Relaxed structures: Hf4ZnGaN2

In Hf4ZnGaN2, one Zn atom in 4 was replaced by Co, Cd or Hg. All runs used one cell of 32 atoms, in which the atoms and the lattice relaxed.

Hf4ZnGaN2 (P-6m2), relaxed in r2SCAN (our DFT code):
{"group": "P-6m2", "cell": {"a": 3.217, "c": 13.78}, "sites": [["Ga", "1d", "1/3", "2/3", 0.5], ["Hf", "2g", 0, 0, 0.3408], ["Hf", "2h", "1/3", "2/3", 0.1594], ["N", "2i", "2/3", "1/3", 0.249], ["Zn", "1a", 0, 0, 0]]}

Hf4ZnGaN2 (P-6m2), relaxed in BEEF-vdW (VASP):
{"group": "P-6m2", "cell": {"a": 3.229, "c": 13.922}, "sites": [["Ga", "1d", "1/3", "2/3", 0.5], ["Hf", "2g", 0, 0, 0.3405], ["Hf", "2h", "1/3", "2/3", 0.1606], ["N", "2i", "2/3", "1/3", 0.2495], ["Zn", "1a", 0, 0, 0]]}

Hf4ZnGaN2 (P-6m2), relaxed in HSE06 (our DFT code):
{"group": "P-6m2", "cell": {"a": 3.218, "c": 13.883}, "sites": [["Ga", "1d", "1/3", "2/3", 0.5], ["Hf", "2g", 0, 0, 0.3407], ["Hf", "2h", "1/3", "2/3", 0.1613], ["N", "2i", "2/3", "1/3", 0.2497], ["Zn", "1a", 0, 0, 0]]}

Co substituting for Zn in Hf4ZnGaN2 (P-6m2), 1 in 4, relaxed in r2SCAN (our DFT code):
{"group": "P-6m2", "cell": {"a": 6.422, "c": 13.667}, "sites": [["Co", "1a", 0, 0, 0], ["Ga", "1f", "2/3", "1/3", 0.5], ["Ga", "3k", 0.1687, 0.3373, 0.5], ["Hf", "2g", 0, 0, 0.3399], ["Hf", "2i", "2/3", "1/3", 0.1623], ["Hf", "6n", 0.0012, 0.5006, 0.3389], ["Hf", "6n", 0.1634, 0.3268, 0.1518], ["N", "2h", "1/3", "2/3", 0.2455], ["N", "6n", 0.3299, 0.1649, 0.2471], ["Zn", "3j", 0.5137, 0.0273, 0]]}

Co substituting for Zn in Hf4ZnGaN2 (P-6m2), 1 in 4, relaxed in PBEsol (our DFT code):
{"group": "P-6m2", "cell": {"a": 6.383, "c": 13.6}, "sites": [["Co", "1a", 0, 0, 0], ["Ga", "1f", "2/3", "1/3", 0.5], ["Ga", "3k", 0.1679, 0.3358, 0.5], ["Hf", "2g", 0, 0, 0.3392], ["Hf", "2i", "2/3", "1/3", 0.1622], ["Hf", "6n", 0.0013, 0.5007, 0.3385], ["Hf", "6n", 0.1638, 0.3275, 0.1523], ["N", "2h", "1/3", "2/3", 0.2454], ["N", "6n", 0.3305, 0.1653, 0.2473], ["Zn", "3j", 0.5124, 0.0248, 0]]}

Co substituting for Zn in Hf4ZnGaN2 (P-6m2), 1 in 4, relaxed in BEEF-vdW (VASP):
{"group": "P-6m2", "cell": {"a": 6.443, "c": 13.829}, "sites": [["Co", "1a", 0, 0, 0], ["Ga", "1f", "2/3", "1/3", 0.5], ["Ga", "3k", 0.1681, 0.3362, 0.5], ["Hf", "2g", 0, 0, 0.3396], ["Hf", "2i", "2/3", "1/3", 0.1618], ["Hf", "6n", 0.0008, 0.5004, 0.3388], ["Hf", "6n", 0.1637, 0.3273, 0.1542], ["N", "2h", "1/3", "2/3", 0.2465], ["N", "6n", 0.3312, 0.1656, 0.2477], ["Zn", "3j", 0.5075, 0.0149, 0]]}

Co substituting for Zn in Hf4ZnGaN2 (P-6m2), 1 in 4, relaxed in HSE06 (our DFT code):
{"group": "P-6m2", "cell": {"a": 6.425, "c": 13.76}, "sites": [["Co", "1a", 0, 0, 0], ["Ga", "1f", "2/3", "1/3", 0.5], ["Ga", "3k", 0.1688, 0.3376, 0.5], ["Hf", "2g", 0, 0, 0.3397], ["Hf", "2i", "2/3", "1/3", 0.1626], ["Hf", "6n", 0.0006, 0.5003, 0.3384], ["Hf", "6n", 0.1631, 0.3262, 0.154], ["N", "2h", "1/3", "2/3", 0.2466], ["N", "6n", 0.3306, 0.1653, 0.2475], ["Zn", "3j", 0.5094, 0.0187, 0]]}

Cd substituting for Zn in Hf4ZnGaN2 (P-6m2), 1 in 4, relaxed in r2SCAN (our DFT code):
{"group": "P-6m2", "cell": {"a": 6.438, "c": 13.908}, "sites": [["Cd", "1a", 0, 0, 0], ["Ga", "1f", "2/3", "1/3", 0.5], ["Ga", "3k", 0.1662, 0.3325, 0.5], ["Hf", "2g", 0, 0, 0.342], ["Hf", "2i", "2/3", "1/3", 0.1599], ["Hf", "6n", 0.168, 0.3361, 0.1641], ["Hf", "6n", 0.5005, 0.0009, 0.3425], ["N", "2h", "1/3", "2/3", 0.2524], ["N", "6n", 0.3347, 0.1673, 0.2509], ["Zn", "3j", 0.0098, 0.5049, 0]]}

Cd substituting for Zn in Hf4ZnGaN2 (P-6m2), 1 in 4, relaxed in PBEsol (our DFT code):
{"group": "P-6m2", "cell": {"a": 6.4, "c": 13.833}, "sites": [["Cd", "1a", 0, 0, 0], ["Ga", "1f", "2/3", "1/3", 0.5], ["Ga", "3k", 0.1663, 0.3327, 0.5], ["Hf", "2g", 0, 0, 0.3415], ["Hf", "2i", "2/3", "1/3", 0.1603], ["Hf", "6n", 0.168, 0.336, 0.1641], ["Hf", "6n", 0.5005, 0.0009, 0.342], ["N", "2h", "1/3", "2/3", 0.2525], ["N", "6n", 0.3345, 0.1672, 0.251], ["Zn", "3j", 0.0081, 0.504, 0]]}

Cd substituting for Zn in Hf4ZnGaN2 (P-6m2), 1 in 4, relaxed in BEEF-vdW (VASP):
{"group": "P-6m2", "cell": {"a": 6.462, "c": 14.06}, "sites": [["Cd", "1a", 0, 0, 0], ["Ga", "1f", "2/3", "1/3", 0.5], ["Ga", "3k", 0.1663, 0.3325, 0.5], ["Hf", "2g", 0, 0, 0.3419], ["Hf", "2i", "2/3", "1/3", 0.1617], ["Hf", "6n", 0.168, 0.3361, 0.1651], ["Hf", "6n", 0.5004, 0.0008, 0.3423], ["N", "2h", "1/3", "2/3", 0.2529], ["N", "6n", 0.3343, 0.1672, 0.2515], ["Zn", "3j", 0.0044, 0.5022, 0]]}

Cd substituting for Zn in Hf4ZnGaN2 (P-6m2), 1 in 4, relaxed in HSE06 (our DFT code):
{"group": "P-6m2", "cell": {"a": 6.442, "c": 14.0}, "sites": [["Cd", "1a", 0, 0, 0], ["Ga", "1f", "2/3", "1/3", 0.5], ["Ga", "3k", 0.1664, 0.3328, 0.5], ["Hf", "2g", 0, 0, 0.3419], ["Hf", "2i", "2/3", "1/3", 0.1623], ["Hf", "6n", 0.1679, 0.3358, 0.1654], ["Hf", "6n", 0.5003, 0.0007, 0.3423], ["N", "2h", "1/3", "2/3", 0.2526], ["N", "6n", 0.3342, 0.1671, 0.2514], ["Zn", "3j", 0.0044, 0.5022, 0]]}

Hg substituting for Zn in Hf4ZnGaN2 (P-6m2), 1 in 4, relaxed in r2SCAN (our DFT code):
{"group": "P-6m2", "cell": {"a": 6.441, "c": 13.875}, "sites": [["Ga", "1f", "2/3", "1/3", 0.5], ["Ga", "3k", 0.1666, 0.3332, 0.5], ["Hf", "2g", 0, 0, 0.3416], ["Hf", "2i", "2/3", "1/3", 0.1607], ["Hf", "6n", 0.1683, 0.3366, 0.1629], ["Hf", "6n", 0.5003, 0.0007, 0.3422], ["Hg", "1a", 0, 0, 0], ["N", "2h", "1/3", "2/3", 0.2516], ["N", "6n", 0.3336, 0.1668, 0.2502], ["Zn", "3j", 0.5006, 0.0011, 0]]}

Hg substituting for Zn in Hf4ZnGaN2 (P-6m2), 1 in 4, relaxed in PBEsol (our DFT code):
{"group": "P-6m2", "cell": {"a": 6.402, "c": 13.806}, "sites": [["Ga", "1f", "2/3", "1/3", 0.5], ["Ga", "3k", 0.1666, 0.3333, 0.5], ["Hf", "2g", 0, 0, 0.3412], ["Hf", "2i", "2/3", "1/3", 0.1609], ["Hf", "6n", 0.1682, 0.3364, 0.1631], ["Hf", "6n", 0.5004, 0.0007, 0.3417], ["Hg", "1a", 0, 0, 0], ["N", "2h", "1/3", "2/3", 0.252], ["N", "6n", 0.3337, 0.1669, 0.2504], ["Zn", "3j", 0.0014, 0.5007, 0]]}

Hg substituting for Zn in Hf4ZnGaN2 (P-6m2), 1 in 4, relaxed in BEEF-vdW (VASP):
{"group": "P-6m2", "cell": {"a": 6.465, "c": 14.031}, "sites": [["Ga", "1f", "2/3", "1/3", 0.5], ["Ga", "3k", 0.1665, 0.3331, 0.5], ["Hf", "2g", 0, 0, 0.3415], ["Hf", "2i", "2/3", "1/3", 0.1619], ["Hf", "6n", 0.1683, 0.3366, 0.1643], ["Hf", "6n", 0.5004, 0.0007, 0.3421], ["Hg", "1a", 0, 0, 0], ["N", "2h", "1/3", "2/3", 0.2524], ["N", "6n", 0.3337, 0.1669, 0.2509], ["Zn", "3j", 0.0005, 0.5003, 0]]}

Hg substituting for Zn in Hf4ZnGaN2 (P-6m2), 1 in 4, relaxed in HSE06 (our DFT code):
{"group": "P-6m2", "cell": {"a": 6.444, "c": 13.961}, "sites": [["Ga", "1f", "2/3", "1/3", 0.5], ["Ga", "3k", 0.1668, 0.3335, 0.5], ["Hf", "2g", 0, 0, 0.3413], ["Hf", "2i", "2/3", "1/3", 0.1625], ["Hf", "6n", 0.1681, 0.3363, 0.1642], ["Hf", "6n", 0.5003, 0.0006, 0.3419], ["Hg", "1a", 0, 0, 0], ["N", "2h", "1/3", "2/3", 0.2519], ["N", "6n", 0.3335, 0.1668, 0.2506], ["Zn", "3j", 0.5011, 0.0022, 0]]}
